Relaxed structures: TiNbMo2

In TiNbMo2, one Mo atom in 16 was replaced by Fe, Ag or Pb. All runs used one cell of 32 atoms, in which the atoms and the lattice relaxed.

TiNbMo2 (P4/mmm), relaxed in r2SCAN:
{"group": "P4/mmm", "cell": {"a": 4.508, "c": 3.184}, "sites": [["Mo", "2e", 0, 0.5, 0.5], ["Nb", "1c", 0.5, 0.5, 0], ["Ti", "1a", 0, 0, 0]]}

TiNbMo2 (P4/mmm), relaxed in PBEsol:
{"group": "P4/mmm", "cell": {"a": 4.47, "c": 3.16}, "sites": [["Mo", "2e", 0, 0.5, 0.5], ["Nb", "1c", 0.5, 0.5, 0], ["Ti", "1a", 0, 0, 0]]}

TiNbMo2 (P4/mmm), relaxed in r2SCAN+rVV10:
{"group": "P4/mmm", "cell": {"a": 4.496, "c": 3.177}, "sites": [["Mo", "2e", 0, 0.5, 0.5], ["Nb", "1c", 0.5, 0.5, 0], ["Ti", "1a", 0, 0, 0]]}

TiNbMo2 (P4/mmm), relaxed in HSE06:
{"group": "P4/mmm", "cell": {"a": 4.491, "c": 3.167}, "sites": [["Mo", "2e", 0, 0.5, 0.5], ["Nb", "1c", 0.5, 0.5, 0], ["Ti", "1a", 0, 0, 0]]}

TiNbMo2 (P4/mmm), relaxed in HSEsol:
{"group": "P4/mmm", "cell": {"a": 4.458, "c": 3.146}, "sites": [["Mo", "2e", 0, 0.5, 0.5], ["Nb", "1c", 0.5, 0.5, 0], ["Ti", "1a", 0, 0, 0]]}

Fe substituting for Mo in TiNbMo2 (P4/mmm), 1 in 16, relaxed in r2SCAN:
{"group": "Immm", "cell": {"a": 8.956, "b": 9.013, "c": 12.698}, "sites": [["Fe", "2c", 0, 0, 0.5], ["Mo", "2a", 0, 0, 0], ["Mo", "2b", 0, 0.5, 0.5], ["Mo", "2d", 0, 0.5, 0], ["Mo", "4i", 0, 0, 0.2512], ["Mo", "4j", 0, 0.5, 0.2491], ["Mo", "8k", 0.25, 0.25, 0.25], ["Mo", "8n", 0.2499, 0.2489, 0.5], ["Nb", "8l", 0, 0.2469, 0.3766], ["Nb", "8l", 0, 0.2508, 0.1255], ["Ti", "8m", 0.2448, 0, 0.3778], ["Ti", "8m", 0.249, 0.5, 0.3744]]}

Fe substituting for Mo in TiNbMo2 (P4/mmm), 1 in 16, relaxed in PBEsol:
{"group": "Immm", "cell": {"a": 8.897, "b": 8.923, "c": 12.601}, "sites": [["Fe", "2a", 0, 0, 0], ["Mo", "2b", 0, 0.5, 0.5], ["Mo", "2c", 0, 0, 0.5], ["Mo", "2d", 0, 0.5, 0], ["Mo", "4i", 0, 0, 0.2488], ["Mo", "4j", 0, 0.5, 0.2505], ["Mo", "8k", 0.25, 0.25, 0.25], ["Mo", "8n", 0.2495, 0.2487, 0], ["Nb", "8l", 0, 0.2468, 0.1235], ["Nb", "8l", 0, 0.2506, 0.3746], ["Ti", "8m", 0.2457, 0, 0.1226], ["Ti", "8m", 0.249, 0.5, 0.1254]]}

Fe substituting for Mo in TiNbMo2 (P4/mmm), 1 in 16, relaxed in r2SCAN+rVV10:
{"group": "Immm", "cell": {"a": 8.935, "b": 8.988, "c": 12.668}, "sites": [["Fe", "2d", 0, 0.5, 0], ["Mo", "2a", 0, 0, 0], ["Mo", "2b", 0, 0.5, 0.5], ["Mo", "2c", 0, 0, 0.5], ["Mo", "4i", 0, 0, 0.2508], ["Mo", "4j", 0, 0.5, 0.2488], ["Mo", "8k", 0.25, 0.25, 0.25], ["Mo", "8n", 0.2499, 0.2511, 0], ["Nb", "8l", 0, 0.2492, 0.3745], ["Nb", "8l", 0, 0.2532, 0.1233], ["Ti", "8m", 0.2448, 0.5, 0.1222], ["Ti", "8m", 0.2489, 0, 0.1256]]}

Fe substituting for Mo in TiNbMo2 (P4/mmm), 1 in 16, relaxed in HSE06:
{"group": "Immm", "cell": {"a": 8.879, "b": 9.026, "c": 12.633}, "sites": [["Fe", "2d", 0, 0.5, 0], ["Mo", "2a", 0, 0, 0], ["Mo", "2b", 0, 0.5, 0.5], ["Mo", "2c", 0, 0, 0.5], ["Mo", "4i", 0, 0, 0.2516], ["Mo", "4j", 0, 0.5, 0.2486], ["Mo", "8k", 0.25, 0.25, 0.25], ["Mo", "8n", 0.2489, 0.2493, 0.5], ["Nb", "8l", 0, 0.2491, 0.3742], ["Nb", "8l", 0, 0.2529, 0.1231], ["Ti", "8m", 0.2435, 0.5, 0.1216], ["Ti", "8m", 0.2485, 0, 0.1261]]}

Fe substituting for Mo in TiNbMo2 (P4/mmm), 1 in 16, relaxed in HSEsol:
{"group": "Immm", "cell": {"a": 8.82, "b": 8.956, "c": 12.546}, "sites": [["Fe", "2d", 0, 0.5, 0], ["Mo", "2a", 0, 0, 0], ["Mo", "2b", 0, 0.5, 0.5], ["Mo", "2c", 0, 0, 0.5], ["Mo", "4i", 0, 0, 0.2515], ["Mo", "4j", 0, 0.5, 0.2487], ["Mo", "8k", 0.25, 0.25, 0.25], ["Mo", "8n", 0.2492, 0.2493, 0.5], ["Nb", "8l", 0, 0.2491, 0.3743], ["Nb", "8l", 0, 0.2532, 0.1231], ["Ti", "8m", 0.2435, 0.5, 0.1215], ["Ti", "8m", 0.2485, 0, 0.1261]]}

Ag substituting for Mo in TiNbMo2 (P4/mmm), 1 in 16, relaxed in r2SCAN:
{"group": "Immm", "cell": {"a": 8.963, "b": 9.092, "c": 12.766}, "sites": [["Ag", "2c", 0, 0, 0.5], ["Mo", "2a", 0, 0, 0], ["Mo", "2b", 0, 0.5, 0.5], ["Mo", "2d", 0, 0.5, 0], ["Mo", "4i", 0, 0, 0.251], ["Mo", "4j", 0, 0.5, 0.2491], ["Mo", "8k", 0.25, 0.25, 0.25], ["Mo", "8n", 0.2499, 0.2486, 0.5], ["Nb", "8l", 0, 0.2493, 0.1249], ["Nb", "8l", 0, 0.2551, 0.373], ["Ti", "8m", 0.2457, 0.5, 0.128], ["Ti", "8m", 0.2493, 0, 0.1244]]}

Ag substituting for Mo in TiNbMo2 (P4/mmm), 1 in 16, relaxed in PBEsol:
{"group": "Immm", "cell": {"a": 8.906, "b": 9.002, "c": 12.662}, "sites": [["Ag", "2a", 0, 0, 0], ["Mo", "2b", 0, 0.5, 0.5], ["Mo", "2c", 0, 0, 0.5], ["Mo", "2d", 0, 0.5, 0], ["Mo", "4i", 0, 0, 0.249], ["Mo", "4j", 0, 0.5, 0.251], ["Mo", "8k", 0.25, 0.25, 0.25], ["Mo", "8n", 0.2496, 0.2489, 0], ["Nb", "8l", 0, 0.2493, 0.3751], ["Nb", "8l", 0, 0.2547, 0.1269], ["Ti", "8m", 0.246, 0.5, 0.3724], ["Ti", "8m", 0.2497, 0, 0.3754]]}

Ag substituting for Mo in TiNbMo2 (P4/mmm), 1 in 16, relaxed in r2SCAN+rVV10:
{"group": "Immm", "cell": {"a": 8.942, "b": 9.065, "c": 12.734}, "sites": [["Ag", "2b", 0, 0.5, 0.5], ["Mo", "2a", 0, 0, 0], ["Mo", "2c", 0, 0, 0.5], ["Mo", "2d", 0, 0.5, 0], ["Mo", "4i", 0, 0, 0.2491], ["Mo", "4j", 0, 0.5, 0.2511], ["Mo", "8k", 0.25, 0.25, 0.25], ["Mo", "8n", 0.2498, 0.2515, 0.5], ["Nb", "8l", 0, 0.245, 0.3731], ["Nb", "8l", 0, 0.2506, 0.1249], ["Ti", "8m", 0.2459, 0, 0.1279], ["Ti", "8m", 0.2493, 0.5, 0.1244]]}

Ag substituting for Mo in TiNbMo2 (P4/mmm), 1 in 16, relaxed in HSE06:
{"group": "Immm", "cell": {"a": 8.853, "b": 9.119, "c": 12.731}, "sites": [["Ag", "2a", 0, 0, 0], ["Mo", "2b", 0, 0.5, 0.5], ["Mo", "2c", 0, 0, 0.5], ["Mo", "2d", 0, 0.5, 0], ["Mo", "4i", 0, 0, 0.249], ["Mo", "4j", 0, 0.5, 0.2504], ["Mo", "8k", 0.25, 0.25, 0.25], ["Mo", "8n", 0.2493, 0.2522, 0.5], ["Nb", "8l", 0, 0.2489, 0.375], ["Nb", "8l", 0, 0.2553, 0.1269], ["Ti", "8m", 0.2446, 0.5, 0.3709], ["Ti", "8m", 0.2491, 0, 0.3762]]}

Ag substituting for Mo in TiNbMo2 (P4/mmm), 1 in 16, relaxed in HSEsol:
{"group": "Immm", "cell": {"a": 8.798, "b": 9.047, "c": 12.639}, "sites": [["Ag", "2d", 0, 0.5, 0], ["Mo", "2a", 0, 0, 0], ["Mo", "2b", 0, 0.5, 0.5], ["Mo", "2c", 0, 0, 0.5], ["Mo", "4i", 0, 0, 0.2506], ["Mo", "4j", 0, 0.5, 0.2487], ["Mo", "8k", 0.25, 0.25, 0.25], ["Mo", "8n", 0.2498, 0.2478, 0.5], ["Nb", "8l", 0, 0.2452, 0.1269], ["Nb", "8l", 0, 0.2512, 0.375], ["Ti", "8m", 0.2447, 0, 0.3714], ["Ti", "8m", 0.2495, 0.5, 0.376]]}

Pb substituting for Mo in TiNbMo2 (P4/mmm), 1 in 16, relaxed in r2SCAN:
{"group": "Immm", "cell": {"a": 8.993, "b": 9.133, "c": 12.82}, "sites": [["Mo", "2a", 0, 0, 0], ["Mo", "2b", 0, 0.5, 0.5], ["Mo", "2c", 0, 0, 0.5], ["Mo", "4i", 0, 0, 0.2507], ["Mo", "4j", 0, 0.5, 0.2504], ["Mo", "8k", 0.25, 0.25, 0.25], ["Mo", "8n", 0.2489, 0.2499, 0.5], ["Nb", "8l", 0, 0.2412, 0.1289], ["Nb", "8l", 0, 0.2515, 0.3753], ["Pb", "2d", 0, 0.5, 0], ["Ti", "8m", 0.2411, 0, 0.3697], ["Ti", "8m", 0.2489, 0.5, 0.3762]]}

Pb substituting for Mo in TiNbMo2 (P4/mmm), 1 in 16, relaxed in PBEsol:
{"group": "Immm", "cell": {"a": 8.936, "b": 9.041, "c": 12.713}, "sites": [["Mo", "2a", 0, 0, 0], ["Mo", "2b", 0, 0.5, 0.5], ["Mo", "2d", 0, 0.5, 0], ["Mo", "4i", 0, 0, 0.2494], ["Mo", "4j", 0, 0.5, 0.249], ["Mo", "8k", 0.25, 0.25, 0.25], ["Mo", "8n", 0.2491, 0.2497, 0], ["Nb", "8l", 0, 0.2486, 0.1247], ["Nb", "8l", 0, 0.2584, 0.3712], ["Pb", "2c", 0, 0, 0.5], ["Ti", "8m", 0.2416, 0.5, 0.1298], ["Ti", "8m", 0.2492, 0, 0.1241]]}

Pb substituting for Mo in TiNbMo2 (P4/mmm), 1 in 16, relaxed in r2SCAN+rVV10:
{"group": "Immm", "cell": {"a": 8.974, "b": 9.103, "c": 12.786}, "sites": [["Mo", "2b", 0, 0.5, 0.5], ["Mo", "2c", 0, 0, 0.5], ["Mo", "2d", 0, 0.5, 0], ["Mo", "4i", 0, 0, 0.2503], ["Mo", "4j", 0, 0.5, 0.2509], ["Mo", "8k", 0.25, 0.25, 0.25], ["Mo", "8n", 0.2491, 0.2502, 0.5], ["Nb", "8l", 0, 0.2486, 0.3753], ["Nb", "8l", 0, 0.2587, 0.1288], ["Pb", "2a", 0, 0, 0], ["Ti", "8m", 0.2414, 0.5, 0.3698], ["Ti", "8m", 0.2489, 0, 0.3761]]}

Pb substituting for Mo in TiNbMo2 (P4/mmm), 1 in 16, relaxed in HSE06:
{"group": "Immm", "cell": {"a": 8.854, "b": 9.18, "c": 12.797}, "sites": [["Mo", "2a", 0, 0, 0], ["Mo", "2b", 0, 0.5, 0.5], ["Mo", "2d", 0, 0.5, 0], ["Mo", "4i", 0, 0, 0.25], ["Mo", "4j", 0, 0.5, 0.25], ["Mo", "8k", 0.25, 0.25, 0.25], ["Mo", "8n", 0.2481, 0.2514, 0], ["Nb", "8l", 0, 0.2473, 0.1249], ["Nb", "8l", 0, 0.2583, 0.3713], ["Pb", "2c", 0, 0, 0.5], ["Ti", "8m", 0.2387, 0.5, 0.1314], ["Ti", "8m", 0.2495, 0, 0.1232]]}

Pb substituting for Mo in TiNbMo2 (P4/mmm), 1 in 16, relaxed in HSEsol:
{"group": "Immm", "cell": {"a": 8.8, "b": 9.11, "c": 12.697}, "sites": [["Mo", "2b", 0, 0.5, 0.5], ["Mo", "2c", 0, 0, 0.5], ["Mo", "2d", 0, 0.5, 0], ["Mo", "4i", 0, 0, 0.2498], ["Mo", "4j", 0, 0.5, 0.2502], ["Mo", "8k", 0.25, 0.25, 0.25], ["Mo", "8n", 0.2485, 0.2513, 0.5], ["Nb", "8l", 0, 0.2473, 0.3751], ["Nb", "8l", 0, 0.2578, 0.1286], ["Pb", "2a", 0, 0, 0], ["Ti", "8m", 0.239, 0.5, 0.3691], ["Ti", "8m", 0.2499, 0, 0.3765]]}
